Relaxed structures: Rb6GaAlO6

In Rb6GaAlO6, every Ga atom was replaced by Sc, In or Tl. Each began in the structure of Rb6GaAlO6, and the atoms and the lattice relaxed within its symmetry.

Rb6ScAlO6 (Cm), held on the lattice of Rb6GaAlO6, relaxed in PBE (VASP):
{"group": "Cm", "cell": {"a": 7.395, "b": 11.684, "c": 6.927, "beta": 103.85}, "sites": [["Al", "2a", 0.3331, 0.5, 0.8454], ["O", "2a", 0.0819, 0, 0.8359], ["O", "2a", 0.3819, 0.5, 0.1192], ["O", "4b", 0.2183, 0.3736, 0.7377], ["O", "4b", 0.2889, 0.1368, 0.2704], ["Rb", "2a", 0.1407, 0.5, 0.3548], ["Rb", "2a", 0.3742, 0, 0.653], ["Rb", "4b", 0.0077, 0.1985, 0.5135], ["Rb", "4b", 0.4988, 0.2337, 0.0034], ["Sc", "2a", 0.1606, 0, 0.1419]]}
